Relaxed structures: Au4Ag

Films of Au4Ag with (001) faces were cut to different thicknesses. Each has the bulk's composition, and bare surfaces. Indices refer to the conventional cell of the ordered crystal (Immm). On the cubic axes of the simpler crystal in which Ag and Au aren't told apart, (001) is of the type {110}. The in-plane lattice was held at the bulk's, and all atoms relaxed.

Au4Ag (Immm), relaxed in PBE (Quantum ESPRESSO):
{"group": "Immm", "cell": {"a": 2.911, "b": 4.176, "c": 14.703}, "sites": [["Ag", "2a", 0, 0, 0], ["Au", "4i", 0, 0, 0.1998], ["Au", "4i", 0, 0, 0.4008]]}

The (001) surface of Au4Ag (Immm), 7.4 Å film, relaxed in PBE (Quantum ESPRESSO):
5
Lattice="4.1761 0 0 0 2.9113 0 0 0 18.8767" pbc="T T F"
Au 2.088 1.456 6.611
Au 0 0 7.919
Ag 2.088 1.456 9.438
Au 0 0 10.958
Au 2.088 1.456 12.266

The (001) surface of Au4Ag (Immm), 14.7 Å film, relaxed in PBE (Quantum ESPRESSO):
10
Lattice="4.1761 0 0 0 2.9113 0 0 0 26.2313" pbc="T T F"
Au 2.088 1.456 6.618
Au 0 0 7.91
Ag 2.088 1.456 9.467
Au 0 0 10.884
Au 2.088 1.456 12.383
Au 0 0 13.848
Au 2.088 1.456 15.347
Ag 0 0 16.765
Au 2.088 1.456 18.321
Au 0 0 19.613

The (001) surface of Au4Ag (Immm), 22.1 Å film, relaxed in PBE (Quantum ESPRESSO):
15
Lattice="4.1761 0 0 0 2.9113 0 0 0 33.5859" pbc="T T F"
Au 2.088 1.456 6.627
Au 0 0 7.92
Ag 2.088 1.456 9.472
Au 0 0 10.894
Au 2.088 1.456 12.384
Au 0 0 13.849
Au 2.088 1.456 15.337
Ag 0 0 16.793
Au 2.088 1.456 18.248
Au 0 0 19.737
Au 2.088 1.456 21.202
Au 0 0 22.692
Ag 2.088 1.456 24.114
Au 0 0 25.666
Au 2.088 1.456 26.959
